Relaxed structures: Cd2ZnWO6

Films of Cd2ZnWO6 with (010) faces were cut to different thicknesses. Each has the bulk's composition, and bare surfaces. Indices refer to the conventional cell of the ordered crystal (P21/c). The in-plane lattice was held at the bulk's, and all atoms relaxed.

Cd2ZnWO6 (P21/c), relaxed in PBEsol:
{"group": "P2_1/c", "cell": {"a": 5.347, "b": 5.482, "c": 9.416, "beta": 124.43}, "sites": [["Cd", "4e", 0.2611, 0.547, 0.2501], ["O", "4e", 0.1578, 0.5428, 0.7627], ["O", "4e", 0.2566, 0.1888, 0.5502], ["O", "4e", 0.3795, 0.7085, 0.5607], ["W", "2d", 0.5, 0, 0.5], ["Zn", "2a", 0, 0, 0]]}

The (010) surface of Cd2ZnWO6 (P21/c), 5.5 Å film, relaxed in HSE06:
20
Lattice="5.3639 0.0026 0 -0.0199 7.8 0 0 0 18.027" pbc="T T F"
O 3.619 0.479 6.057
Cd 0.027 1.767 7.309
O 0.954 7.484 7.304
O 4.539 3.668 7.375
W 2.822 0.052 7.53
Cd 5.345 5.6 7.586
O 3.106 6.079 7.665
O 2.115 1.859 7.977
Zn 2.815 3.707 8.054
O 4.079 0.52 8.879
O 1.387 4.418 9.148
O 4.787 5.76 10.05
Zn 0.123 7.605 9.973
Cd 2.673 1.698 10.441
O 0.434 2.178 10.362
W 0.13 3.951 10.497
O 3.646 3.585 10.723
Cd 2.699 5.669 10.718
O 1.847 7.567 10.652
O 0.927 4.378 11.97

The (010) surface of Cd2ZnWO6 (P21/c), 5.5 Å film, relaxed in PBEsol:
20
Lattice="5.3474 0 0 -0.0235 7.766 0 0 0 18.027" pbc="T T F"
O 3.633 0.459 6.062
Cd 0.017 1.76 7.344
O 0.931 7.46 7.3
O 4.524 3.658 7.357
W 2.816 0.045 7.543
Cd 5.326 5.587 7.608
O 3.072 6.017 7.684
O 2.117 1.861 7.976
Zn 2.814 3.712 8.048
O 4.066 0.506 8.905
O 1.38 4.389 9.122
Zn 0.129 7.595 9.979
O 4.779 5.744 10.051
O 0.41 2.134 10.343
Cd 2.664 1.704 10.419
W 0.131 3.928 10.484
O 3.616 3.577 10.727
Cd 2.679 5.643 10.683
O 1.839 7.541 10.67
O 0.948 4.342 11.965

The (010) surface of Cd2ZnWO6 (P21/c), 5.5 Å film, relaxed in r2SCAN:
20
Lattice="5.3633 0.0049 0 -0.0165 7.7717 0 0 0 18.027" pbc="T T F"
O 3.64 0.449 6.055
Cd 0.024 1.761 7.334
O 0.948 7.474 7.274
O 4.545 3.666 7.391
W 2.819 0.043 7.53
Cd 5.35 5.603 7.625
O 3.077 6.022 7.689
O 2.138 1.867 7.971
Zn 2.812 3.732 8.027
O 4.081 0.497 8.883
O 1.391 4.38 9.144
Zn 0.122 7.616 10
O 4.811 5.755 10.056
O 0.403 2.134 10.338
Cd 2.676 1.715 10.402
W 0.129 3.926 10.497
O 1.855 7.55 10.636
Cd 2.697 5.65 10.693
O 3.638 3.59 10.753
O 0.95 4.333 11.972

The (010) surface of Cd2ZnWO6 (P21/c), 8.2 Å film, relaxed in HSE06:
30
Lattice="5.3639 0.0026 0 -0.0199 7.8 0 0 0 20.7678" pbc="T T F"
O 3.871 0.364 6.525
O 4.223 3.936 6.548
Cd 5.195 2.129 6.904
O 1.893 1.855 7.362
Cd 5.15 5.658 7.454
Zn 2.681 3.721 7.671
W 2.659 0.177 7.835
O 2.976 6.116 7.887
O 0.848 7.437 8.172
O 0.997 4.165 8.763
O 3.501 0.579 9.371
O 3.769 3.538 9.399
Cd 2.67 5.635 10.031
Zn 0 0 10.384
O 0.443 2.007 10.412
W -0.01 3.9 10.384
O 4.901 5.796 10.356
Cd 2.674 2.167 10.736
O 1.575 4.265 11.369
O 1.843 7.224 11.397
O 4.347 3.638 12.005
O 4.496 0.365 12.595
O 2.368 1.686 12.881
W 2.685 7.625 12.933
Zn 2.663 4.082 13.097
Cd 0.194 2.145 13.314
O 3.451 5.947 13.406
Cd 0.149 5.674 13.864
O 1.121 3.867 14.22
O 1.473 7.439 14.243

The (010) surface of Cd2ZnWO6 (P21/c), 8.2 Å film, relaxed in PBEsol:
30
Lattice="5.3474 0 0 -0.0235 7.766 0 0 0 20.7678" pbc="T T F"
O 3.922 0.382 6.599
O 4.195 3.977 6.566
Cd 5.159 2.185 7.024
O 1.884 1.862 7.361
Cd 5.124 5.688 7.509
Zn 2.655 3.745 7.671
W 2.653 0.205 7.879
O 2.915 6.086 7.855
O 0.826 7.431 8.301
O 0.985 4.129 8.736
O 3.512 0.582 9.417
O 3.745 3.485 9.392
Cd 2.644 5.614 9.999
O 4.861 5.769 10.336
Zn 0 0 10.384
O 0.462 1.997 10.432
W -0.012 3.883 10.384
Cd 2.68 2.152 10.769
O 1.578 4.281 11.376
O 1.812 7.184 11.351
O 4.339 3.637 12.032
O 4.498 0.335 12.467
O 2.409 1.68 12.913
W 2.671 7.561 12.889
Zn 2.669 4.021 13.097
Cd 0.2 2.078 13.258
O 3.44 5.904 13.406
Cd 0.165 5.581 13.743
O 1.129 3.789 14.202
O 1.402 7.384 14.169

The (010) surface of Cd2ZnWO6 (P21/c), 8.2 Å film, relaxed in r2SCAN:
30
Lattice="5.3633 0.0049 0 -0.0165 7.7717 0 0 0 20.7678" pbc="T T F"
O 3.928 0.356 6.578
O 4.24 3.959 6.569
Cd 5.198 2.162 7.069
O 1.936 1.875 7.377
Cd 5.153 5.696 7.473
Zn 2.68 3.773 7.659
W 2.67 0.195 7.86
O 2.928 6.081 7.867
O 0.839 7.458 8.258
O 0.996 4.141 8.748
O 3.528 0.562 9.401
O 3.767 3.512 9.388
Cd 2.662 5.622 10.026
O 4.892 5.782 10.349
Zn 0 0 10.384
O 0.455 1.995 10.418
W -0.008 3.886 10.384
Cd 2.685 2.154 10.742
O 1.58 4.265 11.38
O 1.819 7.214 11.366
O 4.351 3.636 12.019
O 4.508 0.318 12.51
O 2.419 1.696 12.901
W 2.677 7.581 12.908
Zn 2.667 4.003 13.108
Cd 0.194 2.08 13.294
O 3.411 5.901 13.39
Cd 0.149 5.615 13.699
O 1.107 3.818 14.199
O 1.418 7.421 14.19

The (010) surface of Cd2ZnWO6 (P21/c), 11.0 Å film, relaxed in HSE06:
40
Lattice="5.3639 0.0026 0 -0.0199 7.8 0 0 0 23.5087" pbc="T T F"
O 3.636 0.189 6.067
O 4.3 3.651 6.775
Cd 5.215 5.505 7.202
O 0.986 7.309 7.205
Cd 5.29 1.854 7.326
W 2.764 0.005 7.541
O 2.029 1.771 7.859
Zn 2.791 3.657 7.944
O 3.125 6.056 8.067
O 1.014 4.282 8.829
O 4.045 0.576 8.885
O 3.725 3.623 9.759
Cd 2.774 5.859 10.317
Zn 0.023 0.022 10.436
O 0.512 2.184 10.421
W 0.108 3.958 10.404
Cd 2.772 1.789 10.491
O 4.952 5.854 10.54
O 1.851 7.639 11.16
O 1.547 4.44 11.534
O 4.239 0.542 11.974
O 4.543 3.74 12.348
O 2.28 1.953 12.969
Cd 0.08 5.688 13.017
W 2.8 0.06 13.105
Zn 2.695 3.923 13.073
O 3.184 6.085 13.088
Cd 0.102 1.958 13.191
O 1.033 7.522 13.75
O 1.353 4.475 14.624
O 3.706 0.383 14.679
O 0.453 2.155 15.442
O 4.701 5.672 15.65
Zn 0.099 7.556 15.565
W 0.072 3.904 15.967
Cd 2.598 5.753 16.183
Cd 2.543 1.604 16.306
O 3.678 3.41 16.304
O 1.608 7.55 16.733
O 0.944 4.088 17.441

The (010) surface of Cd2ZnWO6 (P21/c), 11.0 Å film, relaxed in PBEsol:
40
Lattice="5.3474 0 0 -0.0235 7.766 0 0 0 23.5087" pbc="T T F"
O 3.602 0.144 6.061
O 4.238 3.648 6.775
Cd 5.179 5.483 7.219
O 0.967 7.253 7.206
Cd 5.258 1.934 7.505
W 2.716 7.758 7.551
O 2.031 1.762 7.903
Zn 2.748 3.694 7.952
O 3.107 6.001 8.11
O 1 4.241 8.802
O 4.071 0.561 8.904
O 3.709 3.596 9.753
Cd 2.777 5.836 10.324
Zn 0.036 0.03 10.425
O 0.528 2.146 10.412
W 0.11 3.942 10.419
Cd 2.772 1.77 10.465
O 4.959 5.838 10.531
O 1.856 7.605 11.178
O 1.576 4.418 11.532
O 4.262 0.535 11.977
O 4.541 3.722 12.33
O 2.297 1.955 12.977
Cd 0.086 5.653 13.044
W 2.796 0.059 13.089
Zn 2.698 3.913 13.084
O 3.19 6.029 13.097
Cd 0.115 1.953 13.184
O 1.024 7.479 13.756
O 1.386 4.444 14.605
O 3.685 0.358 14.707
O 0.445 2.118 15.398
O 4.693 5.645 15.606
Zn 0.063 7.577 15.557
W 0.054 3.875 15.958
Cd 2.572 5.817 16.004
Cd 2.517 1.6 16.29
O 3.652 3.37 16.302
O 1.553 7.531 16.734
O 0.917 4.027 17.448

The (010) surface of Cd2ZnWO6 (P21/c), 11.0 Å film, relaxed in r2SCAN:
40
Lattice="5.3633 0.0049 0 -0.0165 7.7717 0 0 0 23.5087" pbc="T T F"
O 3.641 0.192 6.087
O 4.298 3.645 6.774
Cd 5.219 5.5 7.221
O 0.957 7.321 7.25
Cd 5.288 1.858 7.386
W 2.76 0.014 7.565
O 2.053 1.79 7.88
Zn 2.784 3.688 7.931
O 3.099 6.007 8.061
O 1.017 4.257 8.816
O 4.041 0.55 8.924
O 3.725 3.614 9.737
Cd 2.78 5.831 10.31
Zn 0.034 0.023 10.431
O 0.511 2.138 10.398
W 0.112 3.93 10.403
Cd 2.776 1.795 10.505
O 4.967 5.84 10.539
O 1.854 7.6 11.183
O 1.568 4.401 11.528
O 4.257 0.518 11.981
O 4.544 3.716 12.326
O 2.294 1.952 12.97
Cd 0.086 5.678 13.004
W 2.802 0.046 13.105
Zn 2.708 3.911 13.078
O 3.185 6.027 13.11
Cd 0.106 1.943 13.199
O 1.035 7.497 13.771
O 1.351 4.433 14.584
O 3.707 0.374 14.692
O 0.425 2.119 15.448
O 4.727 5.678 15.629
Zn 0.094 7.571 15.578
W 0.07 3.897 15.944
Cd 2.598 5.741 16.123
Cd 2.545 1.612 16.288
O 3.647 3.438 16.258
O 1.608 7.529 16.735
O 0.951 4.075 17.422
